Relaxed structures: CaSnO3

In CaSnO3, one O atom in 24 was replaced by P, S or Se. All runs used one cell of 40 atoms, in which the atoms and the lattice relaxed.

CaSnO3 (R-3), relaxed in r2SCAN+D3(BJ):
{"group": "R-3", "cell": {"a": 5.489, "c": 15.224}, "sites": [["Ca", "6c", 0, 0, 0.1375], ["O", "18f", 0.0196, 0.6311, 0.9238], ["Sn", "6c", 0, 0, 0.3457]]}

P substituting for O in CaSnO3 (R-3), 1 in 24, spin-polarized, relaxed in HSE06:
40
Lattice="-5.5862 -3.1554 5.2303 -5.4374 3.1685 -5.0601 0.0858 -6.4992 -5.2555" pbc="T T T"
Ca -5.342 -3.29 -8.269
O -4.302 -4.567 -6.444
O -7.002 -3.574 -6.415
O -4.723 -1.721 -6.356
Sn -2.566 -4.894 -5.384
Sn -8.155 -4.915 -5.324
Sn -5.439 -0.038 -5.249
Sn -5.314 -3.408 -5.115
O -6.426 -4.932 -4.196
O -3.317 -6.373 -4.084
O -0.956 -4.684 -4.086
O -3.518 -3.573 -4.063
O -8.84 -6.372 -3.95
O -9.087 -3.556 -3.955
O -3.805 0.173 -3.89
O -6.42 1.369 -3.907
P -6.267 -1.781 -3.658
Ca -5.374 -6.507 -3.057
Ca -2.714 -1.642 -3.036
Ca -8.753 -1.646 -2.757
Ca -2.664 -4.852 -2.15
Ca -8.197 -4.869 -2.091
Ca -5.586 0.171 -1.87
O -4.503 -7.748 -1.201
O -7.054 -6.628 -1.174
O -1.831 -2.932 -1.17
O -4.804 -4.864 -1.138
O -4.446 -1.734 -1.119
O -7.711 -0.146 -1.06
O -2.082 -0.086 -1.141
O -7.404 -3.027 -0.946
O -10.016 -1.703 -0.923
Sn -5.528 -3.191 -0.123
Sn -5.452 -6.402 0.154
Sn -2.765 -1.588 0.199
Sn -8.284 -1.587 0.36
O -3.924 -2.942 1.208
O -6.06 -4.745 1.255
O -6.475 -1.858 1.271
Ca -5.65 -3.061 3.146

P substituting for O in CaSnO3 (R-3), 1 in 24, spin-polarized, relaxed in PBEsol:
40
Lattice="-5.5865 -3.1536 5.1754 -5.4558 3.1753 -5.0211 0.084 -6.5166 -5.2149" pbc="T T T"
Ca -5.363 -3.296 -8.21
O -4.307 -4.565 -6.425
O -7.01 -3.569 -6.4
O -4.73 -1.73 -6.334
Sn -2.568 -4.906 -5.359
Sn -8.172 -4.921 -5.314
Sn -5.46 -0.056 -5.2
Sn -5.32 -3.409 -5.069
O -6.442 -4.954 -4.168
O -3.331 -6.381 -4.042
O -0.963 -4.699 -4.031
O -3.508 -3.581 -4.016
O -8.864 -6.367 -3.917
O -9.087 -3.546 -3.928
O -3.828 0.177 -3.817
O -6.436 1.364 -3.845
P -6.244 -1.802 -3.566
Ca -5.387 -6.519 -3.041
Ca -2.732 -1.645 -3.013
Ca -8.753 -1.643 -2.748
Ca -8.211 -4.877 -2.098
Ca -2.666 -4.861 -2.139
Ca -5.593 0.194 -1.852
O -4.517 -7.766 -1.221
O -7.053 -6.63 -1.206
O -4.806 -4.874 -1.167
O -1.848 -2.947 -1.169
O -4.458 -1.728 -1.153
O -2.08 -0.099 -1.154
O -7.727 -0.15 -1.093
O -7.442 -3.035 -0.966
O -10.04 -1.697 -0.934
Sn -5.547 -3.193 -0.151
Sn -5.455 -6.407 0.151
Sn -2.766 -1.592 0.207
Sn -8.305 -1.579 0.359
O -3.943 -2.949 1.207
O -6.079 -4.74 1.252
O -6.477 -1.849 1.258
Ca -5.645 -3.071 3.101

P substituting for O in CaSnO3 (R-3), 1 in 24, spin-polarized, relaxed in r2SCAN:
40
Lattice="-5.5884 -3.1583 5.2119 -5.4503 3.1756 -5.0513 0.0841 -6.5126 -5.2434" pbc="T T T"
Ca -5.355 -3.294 -8.253
O -4.3 -4.564 -6.448
O -7.007 -3.582 -6.423
O -4.732 -1.721 -6.355
Sn -2.568 -4.902 -5.382
Sn -8.165 -4.926 -5.33
Sn -5.459 -0.045 -5.232
Sn -5.318 -3.411 -5.106
O -6.431 -4.952 -4.201
O -3.322 -6.378 -4.07
O -0.959 -4.692 -4.069
O -3.516 -3.575 -4.053
O -9.091 -3.558 -3.954
O -8.852 -6.375 -3.941
O -3.828 0.179 -3.856
O -6.436 1.371 -3.888
P -6.276 -1.797 -3.632
Ca -5.382 -6.521 -3.053
Ca -2.721 -1.641 -3.028
Ca -8.772 -1.647 -2.756
Ca -2.665 -4.862 -2.154
Ca -8.204 -4.878 -2.103
Ca -5.593 0.185 -1.871
O -4.506 -7.761 -1.211
O -7.053 -6.637 -1.192
O -4.809 -4.869 -1.152
O -1.841 -2.941 -1.17
O -4.456 -1.73 -1.129
O -7.728 -0.153 -1.079
O -2.084 -0.09 -1.149
O -7.431 -3.041 -0.944
O -10.038 -1.701 -0.921
Sn -5.54 -3.193 -0.132
Sn -5.453 -6.41 0.151
Sn -2.77 -1.588 0.202
Sn -8.303 -1.587 0.361
O -3.936 -2.941 1.212
O -6.06 -4.75 1.261
O -6.486 -1.858 1.268
Ca -5.647 -3.068 3.129

P substituting for O in CaSnO3 (R-3), 1 in 24, spin-polarized, relaxed in r2SCAN+D3(BJ):
40
Lattice="-5.5689 -3.146 5.1787 -5.4395 3.1675 -5.0254 0.0832 -6.4966 -5.2161" pbc="T T T"
Ca -5.346 -3.286 -8.215
O -4.285 -4.546 -6.426
O -6.986 -3.57 -6.402
O -4.722 -1.712 -6.328
Sn -2.56 -4.888 -5.36
Sn -8.142 -4.911 -5.315
Sn -5.452 -0.05 -5.202
Sn -5.302 -3.399 -5.082
O -6.411 -4.942 -4.188
O -3.314 -6.359 -4.049
O -0.957 -4.678 -4.043
O -3.503 -3.562 -4.033
O -8.829 -6.353 -3.923
O -9.06 -3.543 -3.941
O -6.425 1.364 -3.862
O -3.828 0.179 -3.821
P -6.258 -1.801 -3.599
Ca -5.366 -6.502 -3.04
Ca -2.713 -1.636 -3.014
Ca -8.75 -1.641 -2.745
Ca -8.18 -4.864 -2.102
Ca -2.656 -4.849 -2.146
Ca -5.575 0.19 -1.862
O -4.491 -7.74 -1.214
O -7.027 -6.615 -1.198
O -4.794 -4.852 -1.157
O -1.839 -2.935 -1.166
O -4.444 -1.722 -1.132
O -7.709 -0.154 -1.085
O -2.077 -0.091 -1.149
O -7.42 -3.036 -0.94
O -10.015 -1.691 -0.916
Sn -5.528 -3.182 -0.139
Sn -5.433 -6.389 0.147
Sn -2.763 -1.583 0.201
Sn -8.284 -1.581 0.36
O -3.928 -2.93 1.208
O -6.04 -4.736 1.256
O -6.468 -1.849 1.259
Ca -5.624 -3.058 3.106

S substituting for O in CaSnO3 (R-3), 1 in 24, relaxed in HSE06:
40
Lattice="-5.5549 -3.1635 5.2047 -5.4527 3.176 -5.0854 0.062 -6.4739 -5.2296" pbc="T T T"
Ca -5.383 -3.279 -8.265
O -4.341 -4.556 -6.43
O -7.014 -3.547 -6.405
O -4.761 -1.71 -6.318
Sn -2.604 -4.877 -5.366
Sn -8.178 -4.886 -5.331
Sn -5.454 0.001 -5.306
Sn -5.355 -3.385 -5.1
O -3.328 -6.359 -4.05
O -6.475 -4.84 -4.131
O -0.997 -4.672 -4.055
O -3.577 -3.566 -4.055
O -8.852 -6.355 -3.969
O -9.13 -3.55 -3.96
O -3.831 0.187 -3.947
O -6.419 1.351 -3.949
S -6.229 -1.702 -3.71
Ca -5.394 -6.474 -3.046
Ca -2.776 -1.637 -3.041
Ca -8.651 -1.632 -2.835
Ca -8.199 -4.854 -2.108
Ca -2.665 -4.842 -2.129
Ca -5.528 0.116 -1.917
O -4.507 -7.739 -1.196
O -7.062 -6.612 -1.174
O -1.809 -2.918 -1.189
O -4.794 -4.867 -1.138
O -4.404 -1.739 -1.097
O -7.654 -0.124 -1.086
O -2.088 -0.085 -1.147
O -7.37 -3 -1.013
O -9.97 -1.694 -1.013
Sn -5.517 -3.191 -0.141
Sn -5.463 -6.395 0.16
Sn -2.76 -1.594 0.2
Sn -8.261 -1.581 0.299
O -6.105 -4.731 1.218
O -3.919 -2.956 1.21
O -6.465 -1.847 1.233
Ca -5.623 -3.084 3.092

S substituting for O in CaSnO3 (R-3), 1 in 24, relaxed in PBEsol:
40
Lattice="-5.5602 -3.1659 5.1613 -5.4684 3.1822 -5.052 0.06 -6.4857 -5.1925" pbc="T T T"
Ca -5.401 -3.282 -8.212
O -4.348 -4.557 -6.415
O -7.024 -3.546 -6.391
O -4.765 -1.719 -6.301
Sn -8.196 -4.894 -5.317
Sn -2.607 -4.884 -5.341
Sn -5.472 -0.008 -5.274
Sn -5.364 -3.39 -5.062
O -6.494 -4.856 -4.094
O -3.34 -6.36 -4.003
O -1.004 -4.682 -4.002
O -3.576 -3.569 -4.009
O -8.876 -6.354 -3.931
O -9.136 -3.548 -3.927
O -3.852 0.18 -3.889
O -6.43 1.347 -3.895
S -6.242 -1.71 -3.66
Ca -5.406 -6.483 -3.029
Ca -2.783 -1.64 -3.017
Ca -8.667 -1.633 -2.821
Ca -8.213 -4.862 -2.108
Ca -2.669 -4.852 -2.118
Ca -5.535 0.127 -1.906
O -4.524 -7.754 -1.211
O -7.067 -6.614 -1.196
O -4.796 -4.877 -1.159
O -1.825 -2.929 -1.195
O -2.087 -0.095 -1.159
O -4.408 -1.729 -1.114
O -7.666 -0.132 -1.111
O -7.402 -3.007 -1.031
O -9.996 -1.683 -1.018
Sn -5.531 -3.191 -0.161
Sn -5.47 -6.401 0.164
Sn -2.764 -1.598 0.211
Sn -8.281 -1.581 0.304
O -6.123 -4.727 1.225
O -3.935 -2.965 1.219
O -6.47 -1.842 1.232
Ca -5.627 -3.09 3.062

S substituting for O in CaSnO3 (R-3), 1 in 24, relaxed in r2SCAN:
40
Lattice="-5.5616 -3.1693 5.1913 -5.4628 3.1826 -5.0756 0.061 -6.4856 -5.2172" pbc="T T T"
Ca -5.393 -3.283 -8.248
O -4.34 -4.556 -6.432
O -7.019 -3.558 -6.409
O -4.768 -1.712 -6.316
Sn -2.605 -4.883 -5.36
Sn -8.189 -4.898 -5.331
Sn -5.468 -0.003 -5.293
Sn -5.361 -3.391 -5.09
O -6.483 -4.856 -4.125
O -8.865 -6.362 -3.955
O -3.332 -6.363 -4.032
O -0.999 -4.677 -4.036
O -9.137 -3.557 -3.951
O -3.578 -3.57 -4.041
O -3.848 0.188 -3.919
O -6.431 1.351 -3.929
S -6.248 -1.714 -3.694
Ca -5.401 -6.487 -3.039
Ca -2.778 -1.639 -3.03
Ca -8.674 -1.636 -2.828
Ca -8.209 -4.865 -2.113
Ca -2.667 -4.853 -2.128
Ca -5.537 0.126 -1.918
O -4.514 -7.753 -1.203
O -7.066 -6.623 -1.184
O -1.818 -2.924 -1.191
O -2.09 -0.089 -1.153
O -4.799 -4.874 -1.147
O -4.412 -1.735 -1.102
O -7.67 -0.132 -1.099
O -7.394 -3.012 -1.014
O -9.993 -1.692 -1.007
Sn -5.528 -3.193 -0.148
Sn -5.467 -6.405 0.162
Sn -2.765 -1.595 0.205
Sn -8.279 -1.585 0.303
O -6.108 -4.736 1.228
O -3.929 -2.957 1.217
O -6.476 -1.849 1.235
Ca -5.627 -3.09 3.082

S substituting for O in CaSnO3 (R-3), 1 in 24, relaxed in r2SCAN+D3(BJ):
40
Lattice="-5.5452 -3.1596 5.1611 -5.4506 3.1743 -5.0494 0.06 -6.4694 -5.1899" pbc="T T T"
Ca -5.381 -3.274 -8.208
O -4.326 -4.541 -6.407
O -7 -3.55 -6.385
O -4.756 -1.707 -6.288
Sn -8.168 -4.886 -5.311
Sn -2.597 -4.871 -5.336
Sn -5.458 -0.007 -5.264
Sn -5.346 -3.382 -5.064
O -6.466 -4.846 -4.105
O -3.323 -6.345 -4.008
O -0.997 -4.664 -4.009
O -3.568 -3.558 -4.017
O -8.842 -6.343 -3.934
O -9.11 -3.546 -3.933
O -3.843 0.186 -3.888
O -6.417 1.345 -3.901
S -6.236 -1.715 -3.668
Ca -5.386 -6.47 -3.025
Ca -2.77 -1.634 -3.015
Ca -8.655 -1.631 -2.815
Ca -8.186 -4.853 -2.108
Ca -2.659 -4.841 -2.118
Ca -5.522 0.129 -1.909
O -4.502 -7.733 -1.202
O -7.045 -6.604 -1.186
O -1.815 -2.918 -1.187
O -2.084 -0.091 -1.151
O -4.786 -4.86 -1.149
O -4.4 -1.727 -1.102
O -7.652 -0.134 -1.103
O -7.381 -3.006 -1.011
O -9.972 -1.683 -1
Sn -5.516 -3.183 -0.154
Sn -5.451 -6.387 0.161
Sn -2.758 -1.591 0.206
Sn -8.26 -1.58 0.304
O -6.091 -4.722 1.224
O -3.921 -2.948 1.214
O -6.459 -1.842 1.228
Ca -5.609 -3.081 3.063

Se substituting for O in CaSnO3 (R-3), 1 in 24, relaxed in HSE06:
40
Lattice="-5.5723 -3.1574 5.2296 -5.4499 3.1723 -5.087 0.0742 -6.5022 -5.2669" pbc="T T T"
Ca -5.361 -3.309 -8.326
O -4.294 -4.558 -6.492
O -6.997 -3.592 -6.458
O -4.761 -1.713 -6.342
Sn -8.167 -4.921 -5.36
Sn -2.574 -4.896 -5.398
Sn -5.464 -0.006 -5.297
Sn -5.324 -3.42 -5.163
O -6.43 -4.913 -4.222
O -3.314 -6.369 -4.083
O -0.966 -4.692 -4.097
O -3.542 -3.579 -4.099
O -8.841 -6.379 -3.99
O -9.121 -3.59 -3.978
O -3.832 0.184 -3.947
O -6.425 1.352 -3.944
Se -6.266 -1.78 -3.626
Ca -5.379 -6.505 -3.076
Ca -2.778 -1.642 -3.046
Ca -8.797 -1.653 -2.843
Ca -8.212 -4.874 -2.109
Ca -2.648 -4.858 -2.147
Ca -5.553 0.154 -1.858
O -4.499 -7.749 -1.219
O -7.05 -6.624 -1.191
O -1.825 -2.918 -1.189
O -4.784 -4.863 -1.135
O -4.418 -1.721 -1.072
O -7.693 -0.142 -1.085
O -2.087 -0.081 -1.142
O -7.396 -3.041 -0.966
O -10.011 -1.687 -0.974
Sn -5.524 -3.191 -0.126
Sn -5.454 -6.408 0.14
Sn -2.767 -1.588 0.208
Sn -8.278 -1.587 0.313
O -6.06 -4.751 1.246
O -3.936 -2.931 1.229
O -6.482 -1.851 1.252
Ca -5.651 -3.056 3.126

Se substituting for O in CaSnO3 (R-3), 1 in 24, relaxed in PBEsol:
40
Lattice="-5.5748 -3.1586 5.1812 -5.4681 3.1779 -5.0539 0.0701 -6.5129 -5.2276" pbc="T T T"
Ca -5.384 -3.31 -8.274
O -4.3 -4.555 -6.48
O -7.008 -3.589 -6.448
O -4.768 -1.719 -6.327
Sn -8.186 -4.927 -5.352
Sn -2.58 -4.902 -5.373
Sn -5.487 -0.018 -5.261
Sn -5.334 -3.422 -5.127
O -6.448 -4.931 -4.193
O -3.543 -3.578 -4.055
O -8.866 -6.374 -3.954
O -3.327 -6.368 -4.035
O -0.977 -4.699 -4.042
O -9.127 -3.586 -3.95
O -3.858 0.178 -3.882
O -6.441 1.347 -3.887
Se -6.281 -1.795 -3.57
Ca -5.393 -6.511 -3.06
Ca -2.784 -1.644 -3.021
Ca -8.815 -1.654 -2.829
Ca -8.228 -4.883 -2.115
Ca -2.652 -4.865 -2.139
Ca -5.559 0.169 -1.851
O -4.515 -7.762 -1.236
O -7.053 -6.625 -1.218
O -4.786 -4.871 -1.16
O -1.841 -2.929 -1.193
O -2.085 -0.091 -1.153
O -4.421 -1.709 -1.09
O -7.707 -0.153 -1.118
O -7.431 -3.051 -0.985
O -10.04 -1.675 -0.978
Sn -5.539 -3.19 -0.148
Sn -5.46 -6.411 0.14
Sn -2.771 -1.59 0.219
Sn -8.3 -1.587 0.315
O -3.951 -2.939 1.237
O -6.486 -1.845 1.247
O -6.076 -4.745 1.25
Ca -5.651 -3.061 3.09

Se substituting for O in CaSnO3 (R-3), 1 in 24, relaxed in r2SCAN:
40
Lattice="-5.5777 -3.163 5.2134 -5.462 3.1787 -5.078 0.0715 -6.512 -5.2525" pbc="T T T"
Ca -5.375 -3.31 -8.309
O -4.292 -4.555 -6.495
O -7.003 -3.602 -6.465
O -4.771 -1.712 -6.341
Sn -8.18 -4.931 -5.363
Sn -2.577 -4.901 -5.393
Sn -5.482 -0.01 -5.282
Sn -5.331 -3.424 -5.154
O -6.437 -4.932 -4.223
O -3.319 -6.371 -4.064
O -0.971 -4.695 -4.077
O -3.545 -3.58 -4.086
O -8.855 -6.383 -3.976
O -9.129 -3.595 -3.971
O -3.854 0.188 -3.913
O -6.441 1.351 -3.923
Se -6.286 -1.795 -3.608
Ca -5.388 -6.516 -3.069
Ca -2.78 -1.641 -3.035
Ca -8.819 -1.656 -2.835
Ca -8.224 -4.886 -2.116
Ca -2.65 -4.867 -2.149
Ca -5.563 0.166 -1.863
O -4.505 -7.761 -1.226
O -7.052 -6.634 -1.203
O -1.834 -2.924 -1.189
O -4.79 -4.868 -1.146
O -4.426 -1.715 -1.077
O -7.712 -0.152 -1.103
O -2.089 -0.086 -1.148
O -7.424 -3.056 -0.964
O -10.036 -1.684 -0.968
Sn -5.537 -3.192 -0.133
Sn -5.458 -6.416 0.141
Sn -2.773 -1.588 0.213
Sn -8.298 -1.591 0.317
O -3.947 -2.932 1.236
O -6.064 -4.755 1.254
O -6.494 -1.853 1.253
Ca -5.652 -3.062 3.113

Se substituting for O in CaSnO3 (R-3), 1 in 24, relaxed in r2SCAN+D3(BJ):
40
Lattice="-5.5601 -3.1526 5.1812 -5.4506 3.1699 -5.0519 0.0697 -6.4949 -5.2244" pbc="T T T"
Ca -5.365 -3.3 -8.269
O -4.278 -4.538 -6.471
O -6.985 -3.592 -6.442
O -4.761 -1.705 -6.314
Sn -2.57 -4.887 -5.369
Sn -8.158 -4.918 -5.345
Sn -5.473 -0.015 -5.252
Sn -5.317 -3.413 -5.129
O -6.42 -4.921 -4.205
O -3.535 -3.566 -4.064
O -8.833 -6.362 -3.955
O -3.311 -6.352 -4.04
O -0.97 -4.68 -4.049
O -9.103 -3.583 -3.955
O -3.851 0.185 -3.881
O -6.428 1.344 -3.895
Se -6.275 -1.797 -3.582
Ca -5.373 -6.498 -3.055
Ca -2.77 -1.636 -3.02
Ca -8.8 -1.652 -2.822
Ca -8.201 -4.874 -2.114
Ca -2.642 -4.854 -2.139
Ca -5.546 0.17 -1.857
O -4.493 -7.74 -1.227
O -7.03 -6.614 -1.207
O -4.777 -4.852 -1.15
O -1.832 -2.919 -1.185
O -4.415 -1.707 -1.077
O -7.693 -0.155 -1.109
O -2.082 -0.087 -1.147
O -7.412 -3.051 -0.961
O -10.015 -1.674 -0.96
Sn -5.524 -3.181 -0.14
Sn -5.441 -6.396 0.138
Sn -2.766 -1.584 0.214
Sn -8.279 -1.586 0.317
O -6.046 -4.741 1.25
O -3.939 -2.923 1.232
O -6.476 -1.845 1.244
Ca -5.633 -3.053 3.092
